Relaxed structures: CdBiO3

In CdBiO3, a fraction x of the Bi atoms was replaced by Sb. Every composition used one cell of 10 atoms with 2 of these sites, and the atoms and the lattice relaxed.

CdBiO3 (R3), relaxed in r2SCAN (our DFT code):
{"group": "R3", "cell": {"a": 5.816, "c": 14.757}, "sites": [["Bi", "3a", 0, 0, 0.1376], ["Bi", "3a", 0, 0, 0.8506], ["Cd", "3a", 0, 0, 0.362], ["Cd", "3a", 0, 0, 0.633], ["O", "9b", 0.0496, 0.3464, 0.9162], ["O", "9b", 0.0672, 0.6895, 0.4231]]}

CdBiO3 (R3), relaxed in PBEsol (our DFT code):
{"group": "R3", "cell": {"a": 5.807, "c": 14.738}, "sites": [["Bi", "3a", 0, 0, 0.1385], ["Bi", "3a", 0, 0, 0.8508], ["Cd", "3a", 0, 0, 0.3627], ["Cd", "3a", 0, 0, 0.6331], ["O", "9b", 0.0489, 0.3483, 0.9166], ["O", "9b", 0.0654, 0.6875, 0.422]]}

CdBiO3 (R3), relaxed in TM (VASP):
{"group": "R3", "cell": {"a": 5.859, "c": 14.624}, "sites": [["Bi", "3a", 0, 0, 0.1482], ["Bi", "3a", 0, 0, 0.864], ["Cd", "3a", 0, 0, 0.369], ["Cd", "3a", 0, 0, 0.6366], ["O", "9b", 0.0163, 0.3854, 0.4161], ["O", "9b", 0.0209, 0.7333, 0.2442]]}

CdBiO3 (R3), relaxed in HSE06 (our DFT code):
{"group": "R3", "cell": {"a": 5.795, "c": 14.845}, "sites": [["Bi", "3a", 0, 0, 0.1507], ["Bi", "3a", 0, 0, 0.8603], ["Cd", "3a", 0, 0, 0.3663], ["Cd", "3a", 0, 0, 0.637], ["O", "9b", 0.0092, 0.3814, 0.4185], ["O", "9b", 0.0221, 0.7338, 0.2431]]}

CdBiO3 (R3), relaxed in LDA (CP2K):
{"group": "R3", "cell": {"a": 5.801, "c": 14.581}, "sites": [["Bi", "3a", 0, 0, 0.1484], ["Bi", "3a", 0, 0, 0.8618], ["Cd", "3a", 0, 0, 0.3683], ["Cd", "3a", 0, 0, 0.6355], ["O", "9b", 0.0165, 0.3822, 0.4158], ["O", "9b", 0.0193, 0.7319, 0.2459]]}

Cd2BiSbO6 (R3), relaxed in PBEsol (our DFT code):
{"group": "R3", "cell": {"a": 5.713, "c": 14.469}, "sites": [["Bi", "3a", 0, 0, 0.8636], ["Cd", "3a", 0, 0, 0.3711], ["Cd", "3a", 0, 0, 0.6384], ["O", "9b", 0.0296, 0.2858, 0.2412], ["O", "9b", 0.0532, 0.7152, 0.7507], ["Sb", "3a", 0, 0, 0.1523]]}

Cd2BiSbO6 (R3), relaxed in TM (VASP):
{"group": "R3", "cell": {"a": 5.748, "c": 14.364}, "sites": [["Bi", "3a", 0, 0, 0.1333], ["Cd", "3a", 0, 0, 0.3608], ["Cd", "3a", 0, 0, 0.6264], ["O", "9b", 0.0056, 0.6148, 0.5836], ["O", "9b", 0.0793, 0.3812, 0.4264], ["Sb", "3a", 0, 0, 0.8483]]}

Cd2BiSbO6 (R3), relaxed in HSE06 (our DFT code):
{"group": "R3", "cell": {"a": 5.701, "c": 14.6}, "sites": [["Bi", "3a", 0, 0, 0.1378], ["Cd", "3a", 0, 0, 0.3616], ["Cd", "3a", 0, 0, 0.63], ["O", "9b", 0.0074, 0.6178, 0.5809], ["O", "9b", 0.0783, 0.3809, 0.4267], ["Sb", "3a", 0, 0, 0.8466]]}

Cd2BiSbO6 (R3), relaxed in LDA (CP2K):
{"group": "R3", "cell": {"a": 5.715, "c": 14.318}, "sites": [["Bi", "3a", 0, 0, 0.8637], ["Cd", "3a", 0, 0, 0.3724], ["Cd", "3a", 0, 0, 0.6364], ["O", "9b", 0.0273, 0.2843, 0.2426], ["O", "9b", 0.0509, 0.7146, 0.7498], ["Sb", "3a", 0, 0, 0.1514]]}

CdSbO3 (R3), relaxed in TM (VASP):
{"group": "R3", "cell": {"a": 5.686, "c": 14.485}, "sites": [["Cd", "3a", 0, 0, 0.3717], ["Cd", "3a", 0, 0, 0.636], ["O", "9b", 0.0057, 0.3913, 0.4201], ["O", "9b", 0.0194, 0.7354, 0.2396], ["Sb", "3a", 0, 0, 0.1526], ["Sb", "3a", 0, 0, 0.8595]]}

CdSbO3 (R3), relaxed in HSE06 (our DFT code):
{"group": "R3", "cell": {"a": 5.656, "c": 14.684}, "sites": [["Cd", "3a", 0, 0, 0.3685], ["Cd", "3a", 0, 0, 0.6349], ["O", "9b", 0.0026, 0.3891, 0.4223], ["O", "9b", 0.0243, 0.739, 0.2394], ["Sb", "3a", 0, 0, 0.1549], ["Sb", "3a", 0, 0, 0.8554]]}
